Relaxed structures: YN

A uniaxial stress strained YN along [001]. Positive strain is tensile. The atoms and the rest of the lattice relaxed, so that the only stress is the imposed one.

YN (Fm-3m), relaxed in optB88-vdW (VASP):
{"group": "Fm-3m", "cell": {"a": 4.895}, "sites": [["N", "4b", 0, 0, 0.5], ["Y", "4a", 0, 0, 0]]}

YN (Fm-3m), -3% uniaxial strain along [001], relaxed in HSE06 (our DFT code):
{"group": "I4/mmm", "cell": {"a": 3.475, "c": 4.735}, "sites": [["N", "2b", 0, 0, 0.5], ["Y", "2a", 0, 0, 0]]}

YN (Fm-3m), -3% uniaxial strain along [001], relaxed in PBEsol (Quantum ESPRESSO):
{"group": "I4/mmm", "cell": {"a": 3.454, "c": 4.71}, "sites": [["N", "2b", 0, 0, 0.5], ["Y", "2a", 0, 0, 0]]}

YN (Fm-3m), -3% uniaxial strain along [001], relaxed in r2SCAN (our DFT code):
{"group": "I4/mmm", "cell": {"a": 3.484, "c": 4.749}, "sites": [["N", "2b", 0, 0, 0.5], ["Y", "2a", 0, 0, 0]]}

YN (Fm-3m), -3% uniaxial strain along [001], relaxed in optB88-vdW (VASP):
{"group": "I4/mmm", "cell": {"a": 3.483, "c": 4.748}, "sites": [["N", "2b", 0, 0, 0.5], ["Y", "2a", 0, 0, 0]]}

YN (Fm-3m), -3% uniaxial strain along [001], relaxed in TM (VASP):
{"group": "I4/mmm", "cell": {"a": 3.477, "c": 4.74}, "sites": [["N", "2b", 0, 0, 0.5], ["Y", "2a", 0, 0, 0]]}

YN (Fm-3m), -3% uniaxial strain along [001], relaxed in HISS (our DFT code):
{"group": "I4/mmm", "cell": {"a": 3.47, "c": 4.728}, "sites": [["N", "2b", 0, 0, 0.5], ["Y", "2a", 0, 0, 0]]}

YN (Fm-3m), -1.5% uniaxial strain along [001], relaxed in HSE06 (our DFT code):
{"group": "I4/mmm", "cell": {"a": 3.463, "c": 4.808}, "sites": [["N", "2b", 0, 0, 0.5], ["Y", "2a", 0, 0, 0]]}

YN (Fm-3m), -1.5% uniaxial strain along [001], relaxed in PBEsol (Quantum ESPRESSO):
{"group": "I4/mmm", "cell": {"a": 3.444, "c": 4.783}, "sites": [["N", "2b", 0, 0, 0.5], ["Y", "2a", 0, 0, 0]]}

YN (Fm-3m), -1.5% uniaxial strain along [001], relaxed in r2SCAN (our DFT code):
{"group": "I4/mmm", "cell": {"a": 3.473, "c": 4.822}, "sites": [["N", "2b", 0, 0, 0.5], ["Y", "2a", 0, 0, 0]]}

YN (Fm-3m), -1.5% uniaxial strain along [001], relaxed in optB88-vdW (VASP):
{"group": "I4/mmm", "cell": {"a": 3.472, "c": 4.821}, "sites": [["N", "2b", 0, 0, 0.5], ["Y", "2a", 0, 0, 0]]}

YN (Fm-3m), -1.5% uniaxial strain along [001], relaxed in TM (VASP):
{"group": "I4/mmm", "cell": {"a": 3.466, "c": 4.814}, "sites": [["N", "2b", 0, 0, 0.5], ["Y", "2a", 0, 0, 0]]}

YN (Fm-3m), -1.5% uniaxial strain along [001], relaxed in HISS (our DFT code):
{"group": "I4/mmm", "cell": {"a": 3.458, "c": 4.801}, "sites": [["N", "2b", 0, 0, 0.5], ["Y", "2a", 0, 0, 0]]}

YN (Fm-3m), +1.5% uniaxial strain along [001], relaxed in optB88-vdW (VASP):
{"group": "I4/mmm", "cell": {"a": 3.451, "c": 4.968}, "sites": [["N", "2b", 0, 0, 0.5], ["Y", "2a", 0, 0, 0]]}

YN (Fm-3m), +1.5% uniaxial strain along [001], relaxed in HISS (our DFT code):
{"group": "I4/mmm", "cell": {"a": 3.436, "c": 4.947}, "sites": [["N", "2b", 0, 0, 0.5], ["Y", "2a", 0, 0, 0]]}

YN (Fm-3m), +3% uniaxial strain along [001], relaxed in HSE06 (our DFT code):
{"group": "I4/mmm", "cell": {"a": 3.431, "c": 5.028}, "sites": [["N", "2b", 0, 0, 0.5], ["Y", "2a", 0, 0, 0]]}

YN (Fm-3m), +3% uniaxial strain along [001], relaxed in PBEsol (Quantum ESPRESSO):
{"group": "I4/mmm", "cell": {"a": 3.415, "c": 5.001}, "sites": [["N", "2b", 0, 0, 0.5], ["Y", "2a", 0, 0, 0]]}

YN (Fm-3m), +3% uniaxial strain along [001], relaxed in r2SCAN (our DFT code):
{"group": "I4/mmm", "cell": {"a": 3.442, "c": 5.043}, "sites": [["N", "2b", 0, 0, 0.5], ["Y", "2a", 0, 0, 0]]}

YN (Fm-3m), +3% uniaxial strain along [001], relaxed in optB88-vdW (VASP):
{"group": "I4/mmm", "cell": {"a": 3.442, "c": 5.041}, "sites": [["N", "2b", 0, 0, 0.5], ["Y", "2a", 0, 0, 0]]}

YN (Fm-3m), +3% uniaxial strain along [001], relaxed in TM (VASP):
{"group": "I4/mmm", "cell": {"a": 3.437, "c": 5.034}, "sites": [["N", "2b", 0, 0, 0.5], ["Y", "2a", 0, 0, 0]]}

YN (Fm-3m), +3% uniaxial strain along [001], relaxed in HISS (our DFT code):
{"group": "I4/mmm", "cell": {"a": 3.426, "c": 5.02}, "sites": [["N", "2b", 0, 0, 0.5], ["Y", "2a", 0, 0, 0]]}

YN (Fm-3m), +3% uniaxial strain along [001], other dimensions held, relaxed in HSE06 (our DFT code):
{"group": "I4/mmm", "cell": {"a": 3.452, "c": 5.028}, "sites": [["N", "2b", 0, 0, 0.5], ["Y", "2a", 0, 0, 0]]}

YN (Fm-3m), +3% uniaxial strain along [001], other dimensions held, relaxed in PBEsol (Quantum ESPRESSO):
{"group": "I4/mmm", "cell": {"a": 3.433, "c": 5.001}, "sites": [["N", "2b", 0, 0, 0.5], ["Y", "2a", 0, 0, 0]]}

YN (Fm-3m), +3% uniaxial strain along [001], other dimensions held, relaxed in r2SCAN (our DFT code):
{"group": "I4/mmm", "cell": {"a": 3.462, "c": 5.043}, "sites": [["N", "2b", 0, 0, 0.5], ["Y", "2a", 0, 0, 0]]}

YN (Fm-3m), +3% uniaxial strain along [001], other dimensions held, relaxed in optB88-vdW (VASP):
{"group": "I4/mmm", "cell": {"a": 3.461, "c": 5.041}, "sites": [["N", "2b", 0, 0, 0.5], ["Y", "2a", 0, 0, 0]]}

YN (Fm-3m), +3% uniaxial strain along [001], other dimensions held, relaxed in TM (VASP):
{"group": "I4/mmm", "cell": {"a": 3.456, "c": 5.034}, "sites": [["N", "2b", 0, 0, 0.5], ["Y", "2a", 0, 0, 0]]}

YN (Fm-3m), +3% uniaxial strain along [001], other dimensions held, relaxed in HISS (our DFT code):
{"group": "I4/mmm", "cell": {"a": 3.446, "c": 5.02}, "sites": [["N", "2b", 0, 0, 0.5], ["Y", "2a", 0, 0, 0]]}
